Relaxed structures: Zr2Ti3Ge4

Films of Zr2Ti3Ge4 with (010) faces were cut to different thicknesses. Each has the bulk's composition, and bare surfaces. Indices refer to the conventional cell of the ordered crystal (P21/c). The in-plane lattice was held at the bulk's, and all atoms relaxed.

The (010) surface of Zr2Ti3Ge4 (P21/c), 3.4 Å film, relaxed in r2SCAN:
9
Lattice="6.7768 -0.0016 0 -2.3564 6.5359 0 0 0 15.3744" pbc="T T F"
Ge 6.008 0.151 6.608
Zr -1.265 4.685 6.657
Ti 1.269 1.77 7.096
Ge 3.691 2.536 7.052
Ti 3.388 -0.001 7.687
Ge 0.73 3.999 8.323
Ti 3.151 4.764 8.279
Zr 5.685 1.849 8.718
Ge -1.587 6.383 8.767

The (010) surface of Zr2Ti3Ge4 (P21/c), 3.4 Å film, relaxed in PBEsol:
9
Lattice="6.7261 0.0001 0 -2.3372 6.4805 0 0 0 15.3744" pbc="T T F"
Ge 5.956 0.145 6.598
Zr -1.215 4.647 6.678
Ge 3.662 2.502 6.972
Ti 1.239 1.784 7.128
Ti 3.363 0 7.687
Ti 3.15 4.697 8.246
Ge 0.727 3.978 8.403
Zr 5.603 1.833 8.696
Ge -1.567 6.335 8.777

The (010) surface of Zr2Ti3Ge4 (P21/c), 6.9 Å film, relaxed in r2SCAN:
18
Lattice="6.7768 -0.0016 0 -2.3564 6.5359 0 0 0 18.8123" pbc="T T F"
Ti 1.226 1.522 6.624
Ge 5.857 0.117 6.773
Zr -1.311 4.636 6.752
Ge 3.517 2.629 7.2
Ti 0.981 6.52 7.665
Ge 0.986 3.774 7.862
Ge 0.872 0.03 8.674
Ti 3.283 4.849 8.825
Zr 5.659 2.06 8.952
Zr 2.27 2.061 9.86
Ti -0.105 4.85 9.988
Ge 4.26 0.03 10.138
Ge 4.375 3.773 10.95
Ti 4.369 6.519 11.147
Ge 0.129 2.63 11.612
Ge 2.469 0.118 12.039
Zr 2.077 4.635 12.061
Ti 4.614 1.522 12.188

The (010) surface of Zr2Ti3Ge4 (P21/c), 6.9 Å film, relaxed in PBEsol:
18
Lattice="6.7261 0.0001 0 -2.3372 6.4805 0 0 0 18.8123" pbc="T T F"
Ti 1.21 1.494 6.627
Ge 5.789 0.115 6.796
Zr -1.287 4.61 6.779
Ge 3.488 2.608 7.226
Ti 0.958 6.465 7.675
Ge 1.002 3.737 7.868
Ge 0.861 0.04 8.686
Ti 3.274 4.802 8.842
Zr 5.622 2.052 8.955
Zr 2.259 2.052 9.857
Ti -0.089 4.802 9.971
Ge 4.224 0.04 10.126
Ge 4.365 3.737 10.945
Ti 4.321 6.465 11.137
Ge 0.125 2.608 11.586
Ge 2.426 0.115 12.016
Zr 2.076 4.61 12.034
Ti 4.573 1.494 12.185

The (010) surface of Zr2Ti3Ge4 (P21/c), 13.8 Å film, relaxed in r2SCAN:
36
Lattice="6.7768 -0.0016 0 -2.3564 6.5359 0 0 0 25.688" pbc="T T F"
Ti 1.237 1.513 6.569
Ge 5.866 0.108 6.717
Zr -1.292 4.649 6.735
Ge 3.504 2.638 7.191
Ti 1.008 6.532 7.673
Ge 1.007 3.751 7.82
Ge 0.881 0.066 8.635
Ti 3.295 4.889 8.778
Zr 5.643 2.039 8.88
Zr 2.265 2.047 9.889
Ti -0.119 4.875 9.89
Ge 4.288 0.017 10.193
Ge 4.363 3.802 10.833
Ti 6.762 0 11.129
Ge 0.047 2.735 11.385
Ge 0.111 6.487 12.012
Ti 4.516 1.623 12.297
Zr 2.146 4.503 12.313
Ti 1.127 1.624 13.391
Zr -1.242 4.504 13.375
Ge 3.499 6.486 13.676
Ge 3.435 2.734 14.303
Ti 3.374 0.001 14.559
Ge 0.974 3.803 14.855
Ge 0.9 0.017 15.495
Zr 5.653 2.046 15.799
Ti 3.269 4.874 15.798
Zr 2.255 2.039 16.808
Ti -0.093 4.89 16.91
Ge 4.27 0.065 17.053
Ge 4.396 3.751 17.868
Ti 4.396 6.531 18.015
Ge 0.116 2.639 18.497
Ge 2.477 0.109 18.971
Zr 2.096 4.648 18.953
Ti 4.625 1.512 19.119

The (010) surface of Zr2Ti3Ge4 (P21/c), 13.8 Å film, relaxed in PBEsol:
36
Lattice="6.7261 0.0001 0 -2.3372 6.4805 0 0 0 25.688" pbc="T T F"
Ti 1.22 1.487 6.6
Ge 5.797 0.105 6.761
Zr -1.27 4.617 6.787
Ge 3.472 2.612 7.243
Ti 0.988 6.474 7.714
Ge 1.014 3.714 7.863
Ge 0.868 0.071 8.67
Ti 3.273 4.841 8.81
Zr 5.605 2.032 8.908
Zr 2.249 2.031 9.917
Ti -0.108 4.837 9.91
Ge 4.262 0.024 10.207
Ge 4.341 3.778 10.852
Ti 6.711 0.004 11.146
Ge 0.045 2.713 11.398
Ge 0.112 6.43 12.02
Ti 4.485 1.61 12.298
Zr 2.135 4.466 12.313
Ti 1.122 1.61 13.39
Zr -1.228 4.466 13.375
Ge 3.475 6.43 13.668
Ge 3.408 2.713 14.29
Ti 3.348 0.004 14.542
Ge 0.978 3.778 14.836
Ge 0.899 0.024 15.481
Zr 5.612 2.031 15.771
Ti 3.255 4.837 15.778
Zr 2.242 2.032 16.78
Ti -0.09 4.841 16.878
Ge 4.231 0.071 17.018
Ge 4.377 3.714 17.825
Ti 4.351 6.474 17.974
Ge 0.109 2.612 18.445
Ge 2.434 0.105 18.927
Zr 2.093 4.617 18.901
Ti 4.583 1.487 19.088
